Relaxed structures from a DFT study of interstitial As in Ga2O3 (R-3c)

They can include metastable forms and reference structures, such as a clean host or a free molecule. Learned potentials proposed many of the starting structures, and made any amorphous part.

A periodic cell (AsGa76O114, charge +2, atomic moments summing to 0.8 μB), relaxed in r2SCAN:
191
Lattice="7.4783 10.0743 4.4812 12.4638 -1.4392 -4.4812 -4.9855 11.5135 -4.4812" pbc="T T T"
O 8.236 8.504 -7.83
O 5.745 10.208 -7.835
O 8.47 11.478 -7.844
Ga 7.484 10.062 -7.004
Ga 7.47 7.205 -6.425
Ga 4.987 11.485 -6.432
Ga 9.977 11.498 -6.427
O 9.179 4.468 -5.653
O 11.447 5.821 -5.673
O 6.503 5.757 -5.601
O 4.252 7.07 -5.583
O 9.211 7.088 -5.607
O 1.716 8.732 -5.628
O 6.724 8.761 -5.59
O 11.71 8.774 -5.598
O 3.996 10.058 -5.607
O 8.991 10.078 -5.584
O 6.716 11.349 -5.597
O 1.73 11.364 -5.604
O 11.715 11.385 -5.599
O 4.211 13.043 -5.591
O 9.245 13.071 -5.568
O 11.525 14.393 -5.592
O 6.453 14.288 -5.498
O 9.324 15.713 -5.5
Ga 7.478 15.827 -5.009
Ga 7.466 4.306 -4.779
Ga 4.993 8.636 -4.765
Ga 9.979 8.65 -4.77
Ga -0.008 8.654 -4.78
Ga 2.473 12.931 -4.776
Ga 7.503 12.86 -4.768
Ga 12.49 12.942 -4.775
Ga 10.038 17.336 -4.771
Ga 12.459 1.341 -4.24
Ga 5 5.757 -4.185
Ga 9.886 5.806 -4.237
Ga 7.477 10.05 -4.174
Ga -2.501 10.086 -4.186
Ga 2.499 10.076 -4.194
Ga 12.461 10.088 -4.195
Ga 12.484 18.721 -4.178
Ga 4.961 14.324 -4.14
Ga 10.041 14.404 -4.143
O 8.214 14.385 -3.453
O 5.858 15.915 -3.451
O 8.362 17.188 -3.451
O 8.459 -0.003 -3.361
O 10.74 1.322 -3.351
O 13.405 2.779 -3.431
O 8.188 2.99 -3.355
O 5.958 4.312 -3.358
O 10.661 4.269 -3.429
O 3.261 5.616 -3.382
O 8.197 5.632 -3.361
O 13.324 5.896 -3.427
O 3.483 8.642 -3.378
O 8.46 8.627 -3.353
O -1.509 8.651 -3.383
O 13.45 8.678 -3.353
O 0.759 9.948 -3.378
O 5.745 9.936 -3.353
O 10.725 9.944 -3.361
O -1.73 11.637 -3.358
O 3.249 11.636 -3.365
O 8.234 11.655 -3.352
O 13.216 11.651 -3.366
O 0.991 12.946 -3.366
O -1.699 14.228 -3.355
O 13.224 14.265 -3.364
O 15.701 15.968 -3.378
O 13.448 17.279 -3.355
O 10.716 18.572 -3.354
O 0.757 7.314 -3.342
O 5.737 7.325 -3.348
O 10.73 7.304 -3.349
O 5.977 12.918 -3.308
O 10.962 12.952 -3.35
O 3.243 14.251 -3.348
O 10.751 15.985 -3.309
As 12.462 4.312 -2.966
Ga -2.517 7.227 -2.584
Ga 2.53 7.202 -2.582
Ga 9.876 2.819 -2.477
Ga 15.055 2.824 -2.482
Ga 4.998 2.863 -2.542
Ga 7.461 7.195 -2.523
Ga 12.456 7.299 -2.476
Ga 0.003 11.525 -2.54
Ga 4.97 11.488 -2.52
Ga 9.978 11.517 -2.533
Ga 14.94 11.507 -2.539
Ga 2.493 15.821 -2.529
Ga 12.492 15.831 -2.52
Ga 9.965 20.152 -2.533
Ga 7.478 15.828 -2.338
Ga 2.536 4.262 -1.972
Ga 0.026 8.695 -1.97
Ga 17.381 12.944 -1.97
Ga 4.978 -0.003 -1.944
Ga 7.46 4.316 -1.946
Ga 4.995 8.638 -1.94
Ga 9.947 8.649 -1.948
Ga 14.96 8.645 -1.945
Ga 2.494 12.943 -1.946
Ga 7.447 12.911 -1.923
Ga 12.467 12.959 -1.946
Ga 0.026 17.283 -1.95
Ga 4.965 17.319 -1.925
Ga 10.022 17.263 -1.927
O 1.513 2.836 -1.174
O -0.794 4.123 -1.194
O 1.812 5.882 -1.192
O 1.771 8.523 -1.17
O 4.233 1.565 -1.129
O 6.497 2.866 -1.119
O 4.239 4.176 -1.118
O 9.189 4.166 -1.084
O 6.727 5.881 -1.103
O 16.726 5.897 -1.119
O 4.027 7.185 -1.125
O 8.963 7.218 -1.116
O 13.967 7.223 -1.084
O 6.717 8.503 -1.109
O 11.684 8.537 -1.109
O 16.686 8.502 -1.105
O 4.226 10.199 -1.119
O 9.206 10.22 -1.126
O 14.193 10.207 -1.117
O 1.51 11.514 -1.128
O 6.488 11.491 -1.102
O 11.471 11.527 -1.123
O 16.455 11.51 -1.117
O 4.223 12.814 -1.123
O 14.197 12.818 -1.128
O 9.198 12.857 -1.147
O 1.755 14.523 -1.122
O 6.732 14.501 -1.092
O 11.717 14.521 -1.124
O 4.042 15.83 -1.145
O 9.003 15.85 -1.093
O 1.755 17.141 -1.124
O 6.7 17.141 -1.093
O 4.212 18.858 -1.103
O 6.491 20.155 -1.124
Ga 0.001 5.755 -0.95
O 11.64 5.97 -1.017
Ga 2.507 1.433 -0.298
Ga 4.997 5.736 -0.289
Ga 9.877 5.78 -0.287
Ga 2.488 10.087 -0.294
Ga 7.475 10.066 -0.288
Ga 12.458 10.1 -0.292
Ga 17.427 10.071 -0.291
Ga 4.97 14.376 -0.297
Ga 9.994 14.39 -0.298
Ga 2.485 18.72 -0.286
Ga 2.579 7.239 0.247
Ga 5.001 2.867 0.285
Ga 7.459 7.206 0.307
Ga 12.417 7.244 0.342
Ga 4.976 11.504 0.297
Ga 9.971 11.506 0.286
Ga 14.942 11.502 0.287
Ga 2.486 15.838 0.29
Ga 7.478 15.833 0.331
O 5.744 4.445 1.12
O 8.469 5.75 1.13
O 3.456 5.759 1.131
O 5.736 7.066 1.128
O 3.272 8.791 1.121
O 8.225 8.765 1.125
O 13.214 8.77 1.133
O 5.968 10.079 1.13
O 10.946 10.076 1.116
O 3.247 11.39 1.124
O 8.235 11.372 1.099
O 13.212 11.372 1.116
O 5.725 13.079 1.099
O 10.731 13.076 1.102
O 3.466 14.392 1.104
O 8.45 14.398 1.138
O 5.751 15.709 1.139
O 10.692 7.073 1.173
Ga 7.467 12.919 1.892
Ga 4.996 8.649 1.953
Ga 9.955 8.659 1.958
Ga 7.476 10.067 2.534
O 6.499 8.642 3.369
O 9.211 9.949 3.359
O 6.702 11.629 3.353

A periodic cell (AsGa76O114, charge +4, atomic moments summing to 0.9 μB), relaxed in r2SCAN:
191
Lattice="7.4783 10.0743 4.4812 12.4638 -1.4392 -4.4812 -4.9855 11.5135 -4.4812" pbc="T T T"
O 8.24 8.507 -7.829
O 5.744 10.215 -7.84
O 8.462 11.502 -7.837
Ga 7.483 10.068 -7.001
Ga 7.465 7.213 -6.425
Ga 4.976 11.487 -6.425
Ga 9.986 11.517 -6.424
O 9.234 4.476 -5.611
O 6.516 5.76 -5.601
O 11.53 5.796 -5.621
O 4.251 7.061 -5.584
O 9.231 7.09 -5.616
O 1.704 8.706 -5.596
O 6.727 8.766 -5.591
O 11.697 8.796 -5.597
O 3.987 10.051 -5.607
O 8.988 10.096 -5.587
O 1.723 11.359 -5.597
O 6.71 11.361 -5.603
O 11.719 11.396 -5.602
O 4.229 13.057 -5.587
O 9.236 13.089 -5.589
O 6.491 14.331 -5.571
O 11.509 14.405 -5.586
O 9.272 15.725 -5.571
Ga 7.481 15.828 -5.128
Ga 7.479 4.314 -4.775
Ga 4.996 8.633 -4.77
Ga -0.032 8.695 -4.801
Ga 9.97 8.673 -4.764
Ga 2.475 12.934 -4.78
Ga 7.498 12.872 -4.788
Ga 12.491 12.946 -4.778
Ga 10.034 17.326 -4.788
Ga 12.445 1.34 -4.22
Ga 5.013 5.757 -4.186
Ga 9.893 5.822 -4.223
Ga -2.503 10.1 -4.187
Ga 2.5 10.074 -4.196
Ga 7.478 10.058 -4.174
Ga 12.47 10.075 -4.185
Ga 4.953 14.33 -4.155
Ga 10.045 14.396 -4.155
Ga 12.48 18.718 -4.177
As 12.464 4.317 -3.936
O 8.218 14.368 -3.486
O 5.844 15.924 -3.484
O 8.381 17.202 -3.482
O 8.458 0.003 -3.351
O 10.734 1.337 -3.367
O 8.255 3.01 -3.366
O 5.974 4.31 -3.361
O 3.243 5.6 -3.377
O 8.222 5.631 -3.357
O 10.747 7.306 -3.367
O -1.484 8.646 -3.379
O 3.479 8.641 -3.371
O 8.468 8.629 -3.358
O 13.437 8.616 -3.365
O 0.758 9.91 -3.365
O 5.745 9.938 -3.357
O 10.734 9.945 -3.351
O 3.243 11.638 -3.368
O 13.225 11.644 -3.365
O -1.732 11.655 -3.361
O 8.242 11.663 -3.353
O 0.98 12.949 -3.367
O -1.748 14.279 -3.365
O 13.231 14.26 -3.367
O 15.707 15.966 -3.373
O 13.452 17.279 -3.358
O 10.709 18.576 -3.354
O 13.195 2.896 -3.255
O 10.867 4.396 -3.257
O 13.329 5.661 -3.257
O 0.747 7.167 -3.27
O 5.739 7.324 -3.346
O 5.98 12.928 -3.339
O 10.964 12.954 -3.345
O 3.246 14.253 -3.345
O 10.745 15.985 -3.338
Ga 2.57 7.205 -2.563
Ga -2.537 7.262 -2.566
Ga 9.946 2.84 -2.47
Ga 5.006 2.872 -2.54
Ga 15.004 2.878 -2.468
Ga 7.47 7.196 -2.522
Ga 12.441 7.237 -2.469
Ga -0.002 11.531 -2.54
Ga 4.97 11.491 -2.534
Ga 9.987 11.518 -2.533
Ga 14.943 11.5 -2.538
Ga 2.493 15.817 -2.532
Ga 7.481 15.831 -2.478
Ga 12.495 15.83 -2.534
Ga 9.962 20.158 -2.534
Ga -0.002 5.755 -1.965
Ga 2.483 12.935 -1.952
Ga 7.455 12.9 -1.95
Ga 4.955 17.319 -1.952
Ga 4.976 0.019 -1.95
Ga 2.568 4.256 -1.931
Ga 7.475 4.306 -1.944
Ga 5.006 8.642 -1.94
Ga 14.948 8.643 -1.944
Ga 0.017 8.729 -1.931
Ga 9.953 8.658 -1.942
Ga 17.357 12.921 -1.93
Ga 12.485 12.953 -1.95
Ga 0.034 17.274 -1.944
Ga 10.031 17.276 -1.949
O 6.701 14.51 -1.161
O 9.016 15.816 -1.16
O 6.726 17.169 -1.162
O 4.219 1.586 -1.129
O 1.478 2.883 -1.128
O 6.504 2.865 -1.121
O -0.816 4.208 -1.139
O 4.264 4.182 -1.116
O 9.213 4.169 -1.108
O 1.747 5.825 -1.139
O 6.742 5.879 -1.106
O 11.664 5.92 -1.089
O 16.723 5.887 -1.124
O 4.017 7.173 -1.133
O 8.978 7.218 -1.123
O 13.963 7.208 -1.108
O 1.75 8.476 -1.127
O 6.722 8.501 -1.111
O 11.687 8.518 -1.104
O 16.679 8.493 -1.107
O 4.223 10.19 -1.119
O 9.205 10.233 -1.126
O 14.188 10.205 -1.119
O 1.505 11.496 -1.131
O 6.482 11.501 -1.104
O 11.471 11.538 -1.114
O 16.448 11.488 -1.115
O 4.214 12.793 -1.127
O 14.221 12.823 -1.129
O 9.182 12.882 -1.116
O 1.768 14.522 -1.115
O 11.743 14.524 -1.126
O 4.076 15.834 -1.114
O 1.77 17.138 -1.126
O 4.227 18.86 -1.105
O 6.479 20.179 -1.127
Ga 2.493 1.443 -0.292
Ga 5.019 5.739 -0.283
Ga 9.897 5.782 -0.309
Ga 2.491 10.075 -0.291
Ga 7.471 10.068 -0.293
Ga 12.459 10.1 -0.296
Ga 17.42 10.055 -0.284
Ga 4.954 14.335 -0.32
Ga 10.038 14.391 -0.315
Ga 2.492 18.723 -0.291
Ga 7.48 15.832 0.043
Ga 4.983 2.874 0.298
Ga 2.588 7.232 0.262
Ga 7.467 7.203 0.306
Ga 12.43 7.254 0.327
Ga 4.97 11.494 0.295
Ga 9.968 11.509 0.286
Ga 14.955 11.516 0.299
Ga 2.493 15.841 0.287
O 5.742 4.443 1.13
O 8.476 5.741 1.126
O 3.448 5.75 1.114
O 5.735 7.062 1.123
O 10.701 7.069 1.142
O 3.26 8.775 1.125
O 8.227 8.767 1.121
O 13.215 8.773 1.137
O 5.967 10.081 1.132
O 10.95 10.083 1.114
O 3.239 11.382 1.121
O 8.237 11.378 1.107
O 13.218 11.386 1.116
O 5.72 13.103 1.103
O 10.699 13.098 1.118
O 3.503 14.41 1.116
O 8.326 14.478 1.211
O 5.884 15.774 1.211
Ga 9.957 8.661 1.946
Ga 7.444 12.881 1.917
Ga 4.995 8.645 1.957
Ga 7.476 10.057 2.535
O 6.697 11.645 3.347
O 6.498 8.641 3.369
O 9.206 9.96 3.36

A periodic cell (AsGa76O114, charge +3), relaxed in r2SCAN:
191
Lattice="7.4783 10.0743 4.4812 12.4638 -1.4392 -4.4812 -4.9855 11.5135 -4.4812" pbc="T T T"
O 8.212 8.509 -7.842
O 5.736 10.213 -7.831
O 8.467 11.499 -7.833
Ga 7.468 10.069 -7.008
Ga 7.438 7.196 -6.447
Ga 5.001 11.527 -6.417
Ga 9.954 11.506 -6.428
O 9.186 7.036 -5.664
O 9.234 4.458 -5.598
O 6.486 5.748 -5.612
O 4.233 7.063 -5.59
O 1.73 8.76 -5.634
O 6.714 8.764 -5.595
O 4.009 10.075 -5.59
O 8.984 10.072 -5.596
O 1.758 11.395 -5.58
O 6.724 11.381 -5.588
O 11.7 11.363 -5.602
O 4.237 13.091 -5.598
O 9.212 13.085 -5.598
O 6.497 14.383 -5.59
O 11.469 14.397 -5.606
O 9.202 15.735 -5.613
O 11.606 5.846 -5.524
O 11.719 8.616 -5.523
Ga -0.005 8.638 -4.875
Ga 7.453 4.309 -4.785
Ga 12.528 4.259 -4.817
Ga 4.987 8.63 -4.768
Ga 9.885 8.61 -4.813
Ga 7.478 12.945 -4.758
Ga 2.502 12.977 -4.78
Ga 12.461 12.978 -4.786
Ga 10.013 17.226 -4.713
Ga 12.465 1.413 -4.18
Ga 4.995 5.749 -4.203
Ga 9.89 5.69 -4.19
Ga 12.464 7.199 -4.207
Ga -2.527 10.083 -4.18
Ga 2.512 10.099 -4.182
Ga 7.449 10.084 -4.177
Ga 12.435 10.179 -4.194
Ga 4.988 14.387 -4.18
Ga 9.964 14.362 -4.183
Ga 12.462 18.722 -4.179
O 13.294 5.555 -3.479
O 10.625 7.3 -3.476
O 13.469 8.739 -3.479
O 8.468 0.012 -3.357
O 10.734 1.315 -3.353
O 8.251 3.023 -3.372
O 13.237 2.981 -3.364
O 5.966 4.313 -3.375
O 3.271 5.598 -3.389
O 8.193 5.624 -3.363
O 0.791 7.323 -3.417
O 5.714 7.329 -3.353
O -1.536 8.608 -3.415
O 8.421 8.632 -3.36
O 5.718 9.943 -3.352
O 0.741 9.98 -3.417
O 3.256 11.66 -3.36
O 13.23 11.68 -3.365
O 10.949 12.928 -3.372
O 0.991 12.992 -3.388
O -1.732 14.242 -3.353
O 8.234 14.245 -3.356
O 3.252 14.279 -3.362
O 13.206 14.265 -3.378
O 10.714 15.937 -3.353
O 15.672 15.956 -3.388
O 13.423 17.27 -3.363
O 10.975 4.336 -3.336
O 3.429 8.638 -3.336
O 10.724 9.913 -3.336
O -1.72 11.608 -3.334
O 8.229 11.631 -3.349
O 5.97 12.954 -3.349
O 5.72 15.964 -3.342
O 8.478 17.214 -3.285
O 10.731 18.562 -3.343
Ga 2.522 7.133 -2.576
Ga -2.565 7.202 -2.57
Ga 0.038 11.574 -2.577
Ga 4.993 2.892 -2.54
Ga 9.972 2.88 -2.529
Ga 14.975 2.86 -2.532
Ga 7.444 7.187 -2.529
Ga 4.981 11.525 -2.53
Ga 9.964 11.51 -2.526
Ga 14.96 11.547 -2.53
Ga 2.473 15.837 -2.544
Ga 7.449 15.763 -2.507
Ga 12.46 15.819 -2.543
Ga 10.039 20.159 -2.51
Ga -0.001 8.638 -2.239
Ga 12.474 4.233 -1.98
Ga 2.506 4.286 -1.965
Ga 7.482 4.318 -1.955
Ga 9.884 8.666 -1.975
Ga 15.018 8.693 -1.979
Ga 2.511 12.986 -1.961
Ga 12.456 12.951 -1.955
Ga -0.006 17.278 -1.952
Ga 5.005 0.042 -1.888
Ga 4.983 8.65 -1.947
Ga 7.476 12.93 -1.93
Ga 17.458 12.95 -1.945
Ga 9.987 17.235 -1.893
Ga 4.936 17.272 -1.89
As 12.459 7.199 -1.82
O 1.777 5.882 -1.185
O 1.494 11.555 -1.185
O 6.712 17.147 -1.15
O 4.224 1.582 -1.107
O 1.51 2.876 -1.114
O 6.503 2.887 -1.138
O -0.755 4.188 -1.116
O 4.237 4.189 -1.13
O 9.22 4.198 -1.121
O 6.727 5.895 -1.123
O 16.679 5.892 -1.122
O 3.987 7.214 -1.119
O 9.02 7.187 -1.128
O 6.721 8.505 -1.117
O 16.697 8.517 -1.109
O 4.227 10.211 -1.116
O 9.201 10.207 -1.107
O 14.172 10.182 -1.13
O 6.488 11.512 -1.107
O 11.482 11.505 -1.121
O 16.462 11.517 -1.117
O 4.228 12.829 -1.112
O 9.213 12.811 -1.115
O 14.199 12.815 -1.124
O 1.727 14.534 -1.132
O 6.714 14.516 -1.106
O 11.704 14.514 -1.14
O 3.991 15.827 -1.109
O 8.981 15.807 -1.102
O 1.723 17.147 -1.14
O 4.205 18.86 -1.101
O 6.501 20.155 -1.149
O 1.6 8.573 -1.043
O 11.76 5.811 -0.93
O 14.012 7.284 -0.93
O 11.608 8.499 -0.928
Ga 2.489 1.451 -0.285
Ga 5.003 5.744 -0.303
Ga 7.466 10.077 -0.28
Ga 17.453 10.085 -0.28
Ga 2.511 10.164 -0.335
Ga 4.972 14.394 -0.283
Ga 9.979 14.374 -0.3
Ga 2.463 18.712 -0.3
Ga 9.908 5.74 -0.229
Ga 12.474 10.139 -0.228
Ga 4.982 2.897 0.281
Ga 2.593 7.17 0.288
Ga 7.454 7.213 0.301
Ga 5.002 11.535 0.303
Ga 9.961 11.514 0.304
Ga 14.978 11.527 0.301
Ga 2.472 15.829 0.278
Ga 7.483 15.803 0.301
Ga 12.46 7.198 0.927
O 5.741 4.456 1.105
O 3.494 5.73 1.117
O 8.439 5.776 1.131
O 5.718 7.08 1.11
O 3.219 8.783 1.145
O 8.216 8.772 1.124
O 5.954 10.085 1.13
O 10.961 10.094 1.142
O 3.258 11.418 1.118
O 8.228 11.379 1.131
O 13.24 11.391 1.132
O 5.745 13.103 1.129
O 10.734 13.071 1.12
O 3.483 14.415 1.128
O 8.463 14.376 1.121
O 5.76 15.739 1.148
O 10.662 7.078 1.198
O 13.254 8.816 1.196
Ga 7.483 12.949 1.95
Ga 4.981 8.643 1.955
Ga 9.923 8.698 1.976
Ga 7.455 10.086 2.546
O 6.481 8.644 3.363
O 9.206 9.955 3.375
O 6.72 11.652 3.372

A periodic cell (AsGa32O48, charge +5), relaxed in r2SCAN:
81
Lattice="-4.9855 -8.6352 0 -9.971 0 0 -4.9855 -2.8784 -8.9624" pbc="T T T"
Ga -14.96 -8.703 -8.701
Ga -9.944 -8.648 -8.698
Ga -7.482 -4.402 -8.7
Ga -12.503 -4.392 -8.415
O -14.006 -10.214 -7.956
O -11.73 -8.735 -7.996
O -6.648 -2.818 -7.969
O -16.67 -8.861 -7.862
O -6.507 -5.825 -7.85
O -9.016 -10.07 -7.811
O -14.209 -7.17 -7.818
O -9.209 -7.091 -7.806
O -11.457 -5.81 -7.804
O -14.256 -4.538 -7.756
O -9.192 -4.485 -7.819
O -11.764 -2.791 -7.805
Ga -7.449 -7.3 -7.107
Ga -10.031 -2.952 -7.081
Ga -4.959 -2.905 -7.088
Ga -12.459 -7.231 -7.034
Ga -12.434 -10.106 -6.918
Ga -17.445 -10.132 -6.424
Ga -14.982 -5.847 -6.435
Ga -9.975 -5.806 -6.431
O -15.658 -10.299 -5.604
O -10.858 -10.202 -5.618
O -13.227 -8.768 -5.633
O -8.201 -8.528 -5.633
O -10.982 -7.269 -5.584
O -15.986 -7.241 -5.617
O -13.237 -5.996 -5.602
O -10.712 -4.227 -5.607
O -13.52 -2.945 -5.622
O -8.218 -5.817 -5.529
O -5.884 -4.288 -5.516
O -8.257 -3.003 -5.537
Ga -15.017 -8.658 -4.834
Ga -9.904 -8.653 -4.838
Ga -12.474 -4.398 -4.8
As -7.472 -4.449 -4.672
Ga -7.467 -1.495 -4.485
Ga -7.475 -7.315 -4.195
Ga -12.46 -7.175 -4.156
Ga -10.078 -2.964 -4.177
Ga -4.882 -2.964 -4.157
O -11.637 -8.785 -3.357
O -6.466 -8.733 -3.391
O -14.206 -7.432 -3.408
O -9.23 -7.4 -3.397
O -11.683 -5.655 -3.376
O -6.764 -5.628 -3.406
O -3.989 -4.417 -3.389
O -8.9 -4.344 -3.425
O -11.761 -3.075 -3.383
O -6.723 -3.039 -3.445
O -9.074 -1.483 -3.376
O -4.269 -1.341 -3.408
Ga -4.938 -5.82 -2.55
Ga -9.981 -5.846 -2.545
Ga -2.507 -1.517 -2.544
Ga -7.545 -1.442 -2.062
Ga -9.959 -8.711 -1.952
Ga -15.003 -8.668 -1.947
Ga -12.45 -4.375 -1.935
Ga -7.473 -4.383 -1.785
O -8.222 -8.862 -1.187
O -10.753 -7.159 -1.172
O -5.751 -7.068 -1.222
O -8.492 -5.834 -1.189
O -10.695 -4.519 -1.16
O -5.711 -4.461 -1.165
O -10.929 -1.52 -1.168
O -13.445 -5.809 -1.129
O -3.255 -2.808 -1.134
O -5.953 -1.462 -1.051
O -13.344 -8.797 -0.977
O -8.23 -2.85 -0.995
Ga -7.479 -7.277 -0.548
Ga -12.464 -7.231 -0.292
Ga -10.022 -2.956 -0.279
Ga -4.964 -2.916 -0.276

A periodic cell (AsGa32O48, charge +5), relaxed in HSE06:
81
Lattice="-4.9855 -8.6352 0 -9.971 0 0 -4.9855 -2.8784 -8.9624" pbc="T T T"
Ga -9.911 -2.901 -8.956
As -7.372 -4.366 -8.778
Ga -9.906 -8.683 -8.647
Ga -14.908 -8.589 -8.604
Ga -12.471 -4.383 -8.608
O -16.645 -8.822 -7.861
O -6.563 -5.691 -7.926
O -8.997 -4.331 -7.918
O -6.702 -2.933 -7.934
O -14.053 -10.189 -7.826
O -8.905 -10.143 -7.844
O -11.687 -8.867 -7.824
O -14.168 -7.051 -7.809
O -9.178 -7.074 -7.836
O -11.377 -5.762 -7.84
O -14.179 -4.511 -7.823
O -11.476 -2.891 -7.817
Ga -12.414 -7.226 -7.022
Ga -7.44 -7.22 -7.018
Ga -4.918 -2.947 -7.01
Ga -9.932 -2.868 -6.524
Ga -17.415 -10.085 -6.413
Ga -12.43 -10.067 -6.352
Ga -9.94 -5.848 -6.358
Ga -14.849 -5.782 -6.329
O -10.678 -10.295 -5.691
O -13.236 -8.533 -5.632
O -8.179 -8.512 -5.643
O -10.94 -7.27 -5.64
O -15.913 -7.199 -5.639
O -13.124 -5.919 -5.578
O -8.194 -5.89 -5.622
O -5.686 -4.232 -5.588
O -13.355 -2.932 -5.624
O -15.746 -10.21 -5.454
O -10.624 -4.283 -5.493
O -8.366 -2.852 -5.48
Ga -9.925 -8.709 -5.039
Ga -14.934 -8.618 -4.753
Ga -12.408 -4.354 -4.747
Ga -7.409 -4.364 -4.749
Ga -12.434 -7.213 -4.184
Ga -7.434 -7.195 -4.198
Ga -4.944 -2.961 -4.195
Ga -9.9 -2.918 -3.922
O -11.518 -8.754 -3.498
O -4.14 -1.353 -3.484
O -14.159 -7.351 -3.355
O -9.186 -7.326 -3.423
O -6.475 -8.623 -3.321
O -11.636 -5.694 -3.308
O -6.676 -5.655 -3.348
O -8.904 -4.352 -3.291
O -3.927 -4.326 -3.321
O -11.654 -3.07 -3.29
O -6.643 -3.023 -3.314
O -9.219 -1.319 -3.257
Ga -2.434 -1.47 -2.698
Ga -4.93 -5.772 -2.551
Ga -9.895 -5.785 -2.529
Ga -7.475 -1.493 -2.536
Ga -10.004 -8.694 -2.423
Ga -14.882 -8.624 -1.929
Ga -12.387 -4.374 -1.931
Ga -7.416 -4.364 -1.931
O -13.135 -8.823 -1.074
O -10.672 -7.29 -1.119
O -5.654 -7.103 -1.095
O -13.403 -5.755 -1.108
O -8.446 -5.806 -1.072
O -10.666 -4.5 -1.081
O -5.704 -4.519 -1.1
O -8.139 -2.769 -1.09
O -10.978 -1.477 -1.061
O -5.736 -1.398 -1.103
O -8.204 -8.784 -1.028
O -3.174 -2.681 -1.049
Ga -12.479 -7.186 -0.329
Ga -7.354 -7.151 -0.326
Ga -4.96 -3.008 -0.301
Ga -9.867 -2.935 -0.28

A periodic cell (AsGa32O48, charge +4, net moment 1 μB), relaxed in HSE06:
81
Lattice="-4.9855 -8.6352 0 -9.971 0 0 -4.9855 -2.8784 -8.9624" pbc="T T T"
Ga -14.984 -8.672 -8.622
Ga -9.928 -8.643 -8.622
Ga -12.481 -4.279 -8.621
O -11.745 -8.673 -7.898
O -14.107 -7.079 -7.897
O -11.542 -5.835 -7.897
O -13.941 -10.09 -7.819
O -8.974 -10.066 -7.829
O -16.692 -8.782 -7.828
O -9.222 -7.029 -7.817
O -6.606 -5.664 -7.777
O -14.23 -4.472 -7.817
O -9.076 -4.399 -7.778
O -6.75 -2.891 -7.776
O -11.724 -2.74 -7.829
Ga -7.483 -7.258 -7.037
Ga -4.931 -2.853 -7.038
Ga -10.021 -2.847 -7.038
Ga -12.465 -7.198 -6.788
Ga -7.48 -4.32 -6.494
Ga -17.449 -10.076 -6.414
Ga -12.488 -10.006 -6.396
Ga -14.883 -5.774 -6.396
Ga -10.022 -5.817 -6.395
O -15.699 -10.2 -5.607
O -10.741 -10.211 -5.644
O -8.249 -8.502 -5.606
O -15.933 -7.184 -5.642
O -8.254 -5.856 -5.618
O -10.719 -4.203 -5.646
O -5.765 -4.227 -5.616
O -13.445 -2.895 -5.606
O -8.42 -2.882 -5.616
O -13.224 -8.498 -5.542
O -10.963 -7.208 -5.539
O -13.207 -5.895 -5.541
Ga -9.99 -8.654 -4.761
Ga -14.961 -8.614 -4.762
Ga -12.441 -4.328 -4.762
Ga -7.505 -7.267 -4.227
Ga -4.911 -2.868 -4.227
Ga -10.019 -2.822 -4.227
Ga -12.464 -7.198 -4.032
As -7.477 -4.319 -3.919
O -6.479 -8.634 -3.399
O -9.212 -7.295 -3.362
O -4.032 -4.333 -3.364
O -11.714 -3.025 -3.399
O -9.19 -1.327 -3.363
O -4.241 -1.296 -3.398
O -11.486 -8.667 -3.318
O -14.224 -7.309 -3.316
O -6.752 -5.736 -3.257
O -11.682 -5.615 -3.316
O -9.07 -4.239 -3.26
O -6.612 -2.979 -3.259
Ga -2.492 -1.441 -2.706
Ga -9.964 -5.784 -2.451
Ga -4.967 -5.74 -2.452
Ga -7.504 -1.434 -2.451
Ga -14.949 -8.612 -1.948
Ga -9.998 -8.644 -1.948
Ga -12.445 -4.339 -1.948
O -8.23 -8.752 -1.198
O -3.267 -2.757 -1.197
O -10.939 -1.454 -1.198
O -13.228 -8.773 -1.094
O -10.721 -7.076 -1.095
O -5.756 -7.095 -1.051
O -13.444 -5.75 -1.094
O -10.74 -4.427 -1.053
O -5.939 -1.441 -1.05
O -8.48 -5.78 -1.046
O -5.713 -4.46 -1.048
O -8.241 -2.726 -1.047
Ga -7.478 -4.322 -0.546
Ga -12.464 -7.199 -0.303
Ga -7.503 -7.247 -0.306
Ga -4.933 -2.878 -0.306
Ga -10 -2.837 -0.307
Ga -2.493 -1.442 -0.045
